Relaxed structures: Ba4PtP

Biaxial strain was applied to Ba4PtP in the (010) plane. Positive strain is tensile. Indices refer to the conventional cell of the ordered crystal (P2/m). The atoms and the rest of the lattice relaxed, so that the only stress is the imposed one.

Ba4PtP (P2/m), relaxed in HSE06:
{"group": "P2/m", "cell": {"a": 7.866, "b": 4.631, "c": 8.042, "beta": 91.05}, "sites": [["Ba", "2m", 0.2122, 0, 0.675], ["Ba", "2n", 0.2168, 0.5, 0.1756], ["P", "1f", 0, 0.5, 0.5], ["Pt", "1a", 0, 0, 0]]}

Ba4PtP (P2/m), -1% biaxial strain in the (010) plane, relaxed in r2SCAN:
{"group": "P2/m", "cell": {"a": 7.806, "b": 4.647, "c": 7.95, "beta": 90.29}, "sites": [["Ba", "2m", 0.215, 0, 0.6724], ["Ba", "2n", 0.218, 0.5, 0.1706], ["P", "1f", 0, 0.5, 0.5], ["Pt", "1a", 0, 0, 0]]}

Ba4PtP (P2/m), -1% biaxial strain in the (010) plane, relaxed in PBEsol:
{"group": "P2/m", "cell": {"a": 7.57, "b": 4.554, "c": 7.827, "beta": 90.32}, "sites": [["Ba", "2m", 0.2186, 0, 0.6748], ["Ba", "2n", 0.2206, 0.5, 0.1706], ["P", "1f", 0, 0.5, 0.5], ["Pt", "1a", 0, 0, 0]]}

Ba4PtP (P2/m), -1% biaxial strain in the (010) plane, relaxed in HSE06:
{"group": "P2/m", "cell": {"a": 7.79, "b": 4.651, "c": 7.964, "beta": 90.62}, "sites": [["Ba", "2m", 0.2144, 0, 0.6724], ["Ba", "2n", 0.2186, 0.5, 0.173], ["P", "1f", 0, 0.5, 0.5], ["Pt", "1a", 0, 0, 0]]}

Ba4PtP (P2/m), -0.5% biaxial strain in the (010) plane, relaxed in r2SCAN:
{"group": "P2/m", "cell": {"a": 7.845, "b": 4.635, "c": 7.99, "beta": 90.29}, "sites": [["Ba", "2m", 0.2138, 0, 0.673], ["Ba", "2n", 0.2171, 0.5, 0.1712], ["P", "1f", 0, 0.5, 0.5], ["Pt", "1a", 0, 0, 0]]}

Ba4PtP (P2/m), -0.5% biaxial strain in the (010) plane, relaxed in PBEsol:
{"group": "P2/m", "cell": {"a": 7.608, "b": 4.541, "c": 7.866, "beta": 90.32}, "sites": [["Ba", "2m", 0.2175, 0, 0.6754], ["Ba", "2n", 0.2195, 0.5, 0.1712], ["P", "1f", 0, 0.5, 0.5], ["Pt", "1a", 0, 0, 0]]}

Ba4PtP (P2/m), -0.5% biaxial strain in the (010) plane, relaxed in HSE06:
{"group": "P2/m", "cell": {"a": 7.83, "b": 4.64, "c": 8.004, "beta": 90.62}, "sites": [["Ba", "2m", 0.2132, 0, 0.673], ["Ba", "2n", 0.2178, 0.5, 0.1735], ["P", "1f", 0, 0.5, 0.5], ["Pt", "1a", 0, 0, 0]]}

Ba4PtP (P2/m), +0.5% biaxial strain in the (010) plane, relaxed in r2SCAN:
{"group": "P2/m", "cell": {"a": 7.924, "b": 4.613, "c": 8.07, "beta": 90.29}, "sites": [["Ba", "2m", 0.2117, 0, 0.6742], ["Ba", "2n", 0.2151, 0.5, 0.1726], ["P", "1f", 0, 0.5, 0.5], ["Pt", "1a", 0, 0, 0]]}

Ba4PtP (P2/m), +0.5% biaxial strain in the (010) plane, relaxed in PBEsol:
{"group": "P2/m", "cell": {"a": 7.684, "b": 4.519, "c": 7.946, "beta": 90.32}, "sites": [["Ba", "2m", 0.2147, 0, 0.6766], ["Ba", "2n", 0.2176, 0.5, 0.172], ["P", "1f", 0, 0.5, 0.5], ["Pt", "1a", 0, 0, 0]]}

Ba4PtP (P2/m), +0.5% biaxial strain in the (010) plane, relaxed in HSE06:
{"group": "P2/m", "cell": {"a": 7.908, "b": 4.62, "c": 8.084, "beta": 90.62}, "sites": [["Ba", "2m", 0.2108, 0, 0.674], ["Ba", "2n", 0.2157, 0.5, 0.1744], ["P", "1f", 0, 0.5, 0.5], ["Pt", "1a", 0, 0, 0]]}

Ba4PtP (P2/m), +1% biaxial strain in the (010) plane, relaxed in r2SCAN:
{"group": "P2/m", "cell": {"a": 7.963, "b": 4.603, "c": 8.11, "beta": 90.29}, "sites": [["Ba", "2m", 0.2103, 0, 0.6746], ["Ba", "2n", 0.2141, 0.5, 0.1727], ["P", "1f", 0, 0.5, 0.5], ["Pt", "1a", 0, 0, 0]]}

Ba4PtP (P2/m), +1% biaxial strain in the (010) plane, relaxed in PBEsol:
{"group": "P2/m", "cell": {"a": 7.723, "b": 4.509, "c": 7.985, "beta": 90.32}, "sites": [["Ba", "2m", 0.2137, 0, 0.6773], ["Ba", "2n", 0.2164, 0.5, 0.1727], ["P", "1f", 0, 0.5, 0.5], ["Pt", "1a", 0, 0, 0]]}

Ba4PtP (P2/m), +1% biaxial strain in the (010) plane, relaxed in HSE06:
{"group": "P2/m", "cell": {"a": 7.948, "b": 4.61, "c": 8.125, "beta": 90.62}, "sites": [["Ba", "2m", 0.2097, 0, 0.6745], ["Ba", "2n", 0.2146, 0.5, 0.1749], ["P", "1f", 0, 0.5, 0.5], ["Pt", "1a", 0, 0, 0]]}

Ba4PtP (P2/m), +1% biaxial strain in the (010) plane, other dimensions held, relaxed in r2SCAN:
{"group": "P2/m", "cell": {"a": 7.963, "b": 4.624, "c": 8.11, "beta": 90.29}, "sites": [["Ba", "2m", 0.2098, 0, 0.6744], ["Ba", "2n", 0.2137, 0.5, 0.1723], ["P", "1f", 0, 0.5, 0.5], ["Pt", "1a", 0, 0, 0]]}

Ba4PtP (P2/m), +1% biaxial strain in the (010) plane, other dimensions held, relaxed in PBEsol:
{"group": "P2/m", "cell": {"a": 7.723, "b": 4.53, "c": 7.985, "beta": 90.32}, "sites": [["Ba", "2m", 0.2132, 0, 0.6771], ["Ba", "2n", 0.216, 0.5, 0.1723], ["P", "1f", 0, 0.5, 0.5], ["Pt", "1a", 0, 0, 0]]}

Ba4PtP (P2/m), +1% biaxial strain in the (010) plane, other dimensions held, relaxed in HSE06:
{"group": "P2/m", "cell": {"a": 7.948, "b": 4.63, "c": 8.125, "beta": 90.62}, "sites": [["Ba", "2m", 0.2093, 0, 0.6743], ["Ba", "2n", 0.2143, 0.5, 0.1746], ["P", "1f", 0, 0.5, 0.5], ["Pt", "1a", 0, 0, 0]]}
